Relaxed structures: BaNbP2O8

In BaNbP2O8, one P atom in 6 was replaced by Si or Sn. All runs used one cell of 36 atoms, in which the atoms and the lattice relaxed.

BaNbP2O8 (P-3m1), relaxed in r2SCAN+SOC:
{"group": "P-3m1", "cell": {"a": 5.25, "c": 7.426}, "sites": [["Ba", "1a", 0, 0, 0], ["Nb", "1b", 0, 0, 0.5], ["O", "2d", "1/3", "2/3", 0.0563], ["O", "6i", 0.1744, 0.3488, 0.3316], ["P", "2d", "1/3", "2/3", 0.2588]]}

BaNbP2O8 (P-3m1), relaxed in HISS:
{"group": "P-3m1", "cell": {"a": 5.246, "c": 7.373}, "sites": [["Ba", "1a", 0, 0, 0], ["Nb", "1b", 0, 0, 0.5], ["O", "2d", "1/3", "2/3", 0.0594], ["O", "6i", 0.1752, 0.3505, 0.334], ["P", "2d", "1/3", "2/3", 0.2617]]}

Si substituting for P in BaNbP2O8 (P-3m1), 1 in 6, relaxed in r2SCAN:
{"group": "R3", "cell": {"a": 9.1, "c": 22.343}, "sites": [["Ba", "9b", 0.0008, 0.6791, 0.6666], ["Nb", "9b", 0.0002, 0.6668, 0.4992], ["O", "3a", 0, 0, 0.0196], ["O", "3a", 0, 0, 0.3528], ["O", "3a", 0, 0, 0.6825], ["O", "9b", 0.0005, 0.492, 0.2218], ["O", "9b", 0.0007, 0.4928, 0.8891], ["O", "9b", 0.0011, 0.334, 0.647], ["O", "9b", 0.0067, 0.8451, 0.1114], ["O", "9b", 0.1597, 0.3338, 0.8887], ["O", "9b", 0.162, 0.1543, 0.4447], ["O", "9b", 0.1665, 0.1664, 0.7803], ["P", "3a", 0, 0, 0.0867], ["P", "3a", 0, 0, 0.4199], ["P", "9b", 0, 0.3341, 0.5797], ["Si", "3a", 0, 0, 0.7532]]}

Si substituting for P in BaNbP2O8 (P-3m1), 1 in 6, relaxed in PBEsol:
{"group": "R3", "cell": {"a": 9.101, "c": 22.113}, "sites": [["Ba", "9b", 0.0011, 0.6833, 0.3333], ["Nb", "9b", 0.0001, 0.6667, 0.4993], ["O", "3a", 0, 0, 0.0178], ["O", "3a", 0, 0, 0.347], ["O", "3a", 0, 0, 0.6845], ["O", "9b", 0.0001, 0.4926, 0.8885], ["O", "9b", 0.0004, 0.3362, 0.9821], ["O", "9b", 0.0007, 0.4933, 0.5563], ["O", "9b", 0.0008, 0.8332, 0.446], ["O", "9b", 0.0055, 0.8438, 0.7779], ["O", "9b", 0.1608, 0.3339, 0.5561], ["O", "9b", 0.162, 0.1559, 0.1112], ["P", "3a", 0, 0, 0.0858], ["P", "3a", 0, 0, 0.7525], ["P", "9b", 0.0003, 0.3343, 0.2472], ["Si", "3a", 0, 0, 0.4188]]}

Si substituting for P in BaNbP2O8 (P-3m1), 1 in 6, relaxed in r2SCAN+SOC:
{"group": "R3", "cell": {"a": 9.098, "c": 22.359}, "sites": [["Ba", "9b", 0.0007, 0.6792, 0.6666], ["Nb", "9b", 0.0003, 0.6667, 0.4992], ["O", "3a", 0, 0, 0.0196], ["O", "3a", 0, 0, 0.3529], ["O", "3a", 0, 0, 0.6825], ["O", "9b", 0.0005, 0.4921, 0.2218], ["O", "9b", 0.0007, 0.4927, 0.889], ["O", "9b", 0.0009, 0.3338, 0.6469], ["O", "9b", 0.0063, 0.8449, 0.1114], ["O", "9b", 0.1597, 0.3337, 0.8888], ["O", "9b", 0.1619, 0.1546, 0.4447], ["O", "9b", 0.1665, 0.1664, 0.7802], ["P", "3a", 0, 0, 0.0867], ["P", "3a", 0, 0, 0.4199], ["P", "9b", 0, 0.3341, 0.5797], ["Si", "3a", 0, 0, 0.7531]]}

Si substituting for P in BaNbP2O8 (P-3m1), 1 in 6, relaxed in HSE06:
{"group": "R3", "cell": {"a": 9.092, "c": 22.541}, "sites": [["Ba", "9b", 0.016, 0.6677, 0.667], ["Nb", "9b", 0.0009, 0.6674, 0.1676], ["O", "3a", 0, 0, 0.3118], ["O", "3a", 0, 0, 0.6452], ["O", "3a", 0, 0, 0.9814], ["O", "9b", 0.0009, 0.4932, 0.1119], ["O", "9b", 0.0029, 0.3355, 0.6886], ["O", "9b", 0.0096, 0.8466, 0.2212], ["O", "9b", 0.1587, 0.3336, 0.7793], ["O", "9b", 0.1595, 0.3337, 0.112], ["O", "9b", 0.163, 0.1535, 0.5546], ["O", "9b", 0.1671, 0.6676, 0.5515], ["P", "3a", 0, 0, 0.2454], ["P", "3a", 0, 0, 0.5788], ["P", "9b", 0.0006, 0.3335, 0.4218], ["Si", "3a", 0, 0, 0.9114]]}

Si substituting for P in BaNbP2O8 (P-3m1), 1 in 6, relaxed in HISS:
{"group": "R3", "cell": {"a": 9.054, "c": 22.416}, "sites": [["Ba", "9b", 0.001, 0.6813, 0.6664], ["Nb", "9b", 0.0001, 0.6662, 0.8324], ["O", "3a", 0, 0, 0.0212], ["O", "3a", 0, 0, 0.3546], ["O", "3a", 0, 0, 0.685], ["O", "9b", 0.0002, 0.4926, 0.8882], ["O", "9b", 0.0003, 0.4916, 0.2208], ["O", "9b", 0.0006, 0.3316, 0.645], ["O", "9b", 0.0011, 0.834, 0.7817], ["O", "9b", 0.01, 0.8471, 0.1119], ["O", "9b", 0.1596, 0.3344, 0.8882], ["O", "9b", 0.1628, 0.153, 0.4453], ["P", "3a", 0, 0, 0.0876], ["P", "3a", 0, 0, 0.421], ["P", "9b", 0.0001, 0.3339, 0.5785], ["Si", "3a", 0, 0, 0.755]]}

Sn substituting for P in BaNbP2O8 (P-3m1), 1 in 6, relaxed in r2SCAN:
{"group": "R3", "cell": {"a": 9.119, "c": 23.338}, "sites": [["Ba", "9b", 0.0057, 0.6417, 0.3306], ["Nb", "9b", 0.0256, 0.6788, 0.1642], ["O", "3a", 0, 0, 0.0277], ["O", "3a", 0, 0, 0.3743], ["O", "3a", 0, 0, 0.6845], ["O", "9b", 0.0141, 0.8509, 0.1156], ["O", "9b", 0.0208, 0.5053, 0.2195], ["O", "9b", 0.0244, 0.5004, 0.5349], ["O", "9b", 0.0265, 0.4994, 0.8959], ["O", "9b", 0.0294, 0.2965, 0.9679], ["O", "9b", 0.1313, 0.7427, 0.4383], ["O", "9b", 0.1787, 0.0777, 0.4657], ["P", "3a", 0, 0, 0.0917], ["P", "3a", 0, 0, 0.4381], ["P", "9b", 0.0092, 0.324, 0.9055], ["Sn", "3a", 0, 0, 0.7696]]}

Sn substituting for P in BaNbP2O8 (P-3m1), 1 in 6, relaxed in PBEsol:
{"group": "R3", "cell": {"a": 9.112, "c": 23.171}, "sites": [["Ba", "9b", 0.0364, 0.6973, 0.669], ["Nb", "9b", 0.0125, 0.6928, 0.1691], ["O", "3a", 0, 0, 0.2932], ["O", "3a", 0, 0, 0.6405], ["O", "3a", 0, 0, 0.9837], ["O", "9b", 0.0553, 0.5902, 0.5622], ["O", "9b", 0.0699, 0.3724, 0.3646], ["O", "9b", 0.0771, 0.1793, 0.2003], ["O", "9b", 0.1648, 0.1492, 0.5517], ["O", "9b", 0.1673, 0.3604, 0.1032], ["O", "9b", 0.1673, 0.358, 0.4659], ["O", "9b", 0.1729, 0.3544, 0.7801], ["P", "3a", 0, 0, 0.2287], ["P", "3a", 0, 0, 0.5757], ["P", "9b", 0.0191, 0.3426, 0.4275], ["Sn", "3a", 0, 0, 0.8974]]}

Sn substituting for P in BaNbP2O8 (P-3m1), 1 in 6, relaxed in r2SCAN+SOC:
{"group": "R3", "cell": {"a": 9.12, "c": 23.336}, "sites": [["Ba", "9b", 0.0052, 0.6414, 0.3307], ["Nb", "9b", 0.0256, 0.6788, 0.1642], ["O", "3a", 0, 0, 0.0277], ["O", "3a", 0, 0, 0.3742], ["O", "3a", 0, 0, 0.6844], ["O", "9b", 0.0147, 0.8512, 0.1156], ["O", "9b", 0.0207, 0.5052, 0.2195], ["O", "9b", 0.0242, 0.5003, 0.5349], ["O", "9b", 0.0264, 0.4994, 0.896], ["O", "9b", 0.0295, 0.2963, 0.9678], ["O", "9b", 0.1311, 0.7425, 0.4383], ["O", "9b", 0.1786, 0.0777, 0.4658], ["P", "3a", 0, 0, 0.0918], ["P", "3a", 0, 0, 0.4381], ["P", "9b", 0.0092, 0.324, 0.9055], ["Sn", "3a", 0, 0, 0.7694]]}

Sn substituting for P in BaNbP2O8 (P-3m1), 1 in 6, relaxed in HISS:
{"group": "R3", "cell": {"a": 9.146, "c": 23.564}, "sites": [["Ba", "9b", 0.0001, 0.6313, 0.6617], ["Nb", "9b", 0.0273, 0.6836, 0.4972], ["O", "3a", 0, 0, 0.0188], ["O", "3a", 0, 0, 0.3693], ["O", "3a", 0, 0, 0.71], ["O", "9b", 0.0073, 0.4915, 0.8668], ["O", "9b", 0.0099, 0.4983, 0.548], ["O", "9b", 0.0128, 0.4916, 0.2314], ["O", "9b", 0.0267, 0.2839, 0.297], ["O", "9b", 0.0544, 0.8809, 0.4566], ["O", "9b", 0.1081, 0.7128, 0.7696], ["O", "9b", 0.1758, 0.0807, 0.8], ["P", "3a", 0, 0, 0.4324], ["P", "3a", 0, 0, 0.7726], ["P", "9b", 0.0087, 0.3228, 0.2365], ["Sn", "3a", 0, 0, 0.1018]]}
